Relaxed structures: Sn3Ge4Si5

In Sn3Ge4Si5, one Sn atom in 6 (next to 2 Ge, 1 Si and 1 Sn) was replaced by In or Sb. All runs used one cell of 24 atoms, in which the atoms and the lattice relaxed.

Sn3Ge4Si5 (Cm), relaxed in r2SCAN:
{"group": "Cm", "cell": {"a": 21.296, "b": 4.07, "c": 6.742, "beta": 90.02}, "sites": [["Ge", "2a", 0.1191, 0, 0.428], ["Ge", "2a", 0.2805, 0.5, 0.4385], ["Ge", "2a", 0.2838, 0.5, 0.0701], ["Ge", "2a", 0.3901, 0.5, 0.9342], ["Si", "2a", 0.1129, 0, 0.0761], ["Si", "2a", 0.226, 0, 0.5441], ["Si", "2a", 0.3879, 0.5, 0.5642], ["Si", "2a", 0.4353, 0, 0.4323], ["Si", "2a", 0.4364, 0, 0.0743], ["Sn", "2a", 0.0516, 0.5, 0.9606], ["Sn", "2a", 0.0531, 0.5, 0.5492], ["Sn", "2a", 0.2236, 0, 0.9285]]}

In substituting for Sn (next to 2 Ge, 1 Si and 1 Sn) in Sn3Ge4Si5 (Cm), 1 in 6, relaxed in r2SCAN:
24
Lattice="0.0067 -4.0186 6.7652 -0.0068 -4.0185 -6.7652 10.7143 2.0093 0.0107" pbc="T T T"
Ge 8.131 -2.049 -3.866
Ge 4.696 -4.01 -3.793
Si 5.877 -2 -3.08
In 9.661 -4.021 -3.04
Si 2.411 -4.028 -2.947
Sn 5.931 -6.03 -0.492
Ge 2.352 -4.028 -0.455
Sn 5.93 -2.008 -0.49
Ge 2.354 0.011 -0.454
Sn 9.634 -4.018 -0.298
Sn 9.616 -0.001 -0.253
Si 1.352 -6.027 0.534
Ge 4.614 -4.02 0.486
Si 1.375 -2.009 0.505
Ge 4.616 0 0.493
Si 8.272 -6.006 0.552
Si 8.271 -2.032 0.554
Si 1.393 -6.027 2.941
Si 1.417 -2.008 2.906
Ge 8.127 -1.968 2.901
Ge 4.688 -4.028 2.963
Sn 9.58 -4.017 3.727
Si 5.867 -2.02 3.683
Si 2.412 -4.008 3.818

In substituting for Sn (next to 2 Ge, 1 Si and 1 Sn) in Sn3Ge4Si5 (Cm), 1 in 6, relaxed in PBEsol (doubtful: it relaxed to a cell whose proportions differ from the given one's by over 8%):
24
Lattice="0.0062 -4.0054 6.7451 -0.0064 -4.0055 -6.7451 10.6917 2.0029 0.0101" pbc="T T T"
Ge 8.119 -2.054 -3.85
Ge 4.682 -3.996 -3.775
Si 5.866 -1.993 -3.072
In 9.654 -4.008 -3.032
Si 2.4 -4.015 -2.937
Sn 5.921 -6.012 -0.493
Ge 2.339 -4.016 -0.46
Sn 5.921 -2.001 -0.491
Ge 2.342 0.012 -0.458
Sn 9.619 -4.005 -0.298
Sn 9.6 -0.001 -0.256
Si 1.35 -6.007 0.537
Si 8.256 -5.986 0.546
Ge 4.599 -4.007 0.484
Si 1.373 -2.002 0.502
Si 8.255 -2.025 0.55
Ge 4.6 0 0.495
Si 1.389 -6.007 2.936
Si 1.418 -2.002 2.895
Ge 8.112 -1.95 2.899
Ge 4.674 -4.016 2.957
Sn 9.56 -4.003 3.708
Si 5.852 -2.013 3.671
Si 2.403 -3.995 3.808

Sb substituting for Sn (next to 2 Ge, 1 Si and 1 Sn) in Sn3Ge4Si5 (Cm), 1 in 6, relaxed in r2SCAN:
24
Lattice="-0.0062 -4.09 6.7061 0.0082 -4.089 -6.7055 10.6865 2.0421 -0.0117" pbc="T T T"
Ge 4.684 -4.094 -3.772
Ge 8.115 -1.992 -3.847
Sb 9.563 -4.089 -3.06
Si 5.835 -2.047 -3.07
Sn 9.602 -0.002 -3.01
Si 2.397 -4.082 -2.926
Sn 5.888 -6.138 -0.476
Sn 5.889 -2.043 -0.488
Ge 2.35 -4.087 -0.444
Ge 2.342 -0.005 -0.449
Sn 9.583 -4.092 -0.23
Sn 9.613 -0.004 -0.233
Si 8.262 -6.15 0.484
Si 1.383 -6.136 0.472
Ge 4.617 -4.087 0.46
Si 1.397 -2.046 0.508
Si 8.258 -2.035 0.484
Ge 4.606 -0.005 0.459
Si 1.407 -6.136 2.884
Ge 4.682 -4.085 2.933
Ge 8.107 -2.1 2.862
Si 1.469 -2.048 2.904
Si 5.824 -2.042 3.646
Si 2.392 -4.1 3.776

Sb substituting for Sn (next to 2 Ge, 1 Si and 1 Sn) in Sn3Ge4Si5 (Cm), 1 in 6, relaxed in PBEsol (doubtful: it relaxed to a cell whose proportions differ from the given one's by over 8%):
24
Lattice="-0.0059 -4.0819 6.6819 0.0084 -4.0806 -6.6812 10.6594 2.0373 -0.0117" pbc="T T T"
Ge 4.666 -4.087 -3.754
Ge 8.096 -1.983 -3.831
Sb 9.543 -4.08 -3.053
Si 5.815 -2.044 -3.061
Sn 9.59 -0.001 -3.001
Si 2.384 -4.071 -2.913
Sn 5.873 -6.128 -0.475
Sn 5.873 -2.04 -0.487
Ge 2.329 -0.007 -0.451
Ge 2.338 -4.077 -0.445
Sn 9.565 -4.085 -0.225
Sn 9.596 -0.006 -0.228
Si 1.385 -6.123 0.469
Si 8.243 -6.141 0.475
Ge 4.603 -4.08 0.459
Si 1.397 -2.042 0.51
Si 8.238 -2.03 0.475
Ge 4.59 -0.006 0.457
Si 1.412 -6.124 2.872
Ge 4.669 -4.075 2.927
Ge 8.089 -2.099 2.853
Si 1.46 -2.043 2.899
Si 5.808 -2.036 3.631
Si 2.382 -4.094 3.764
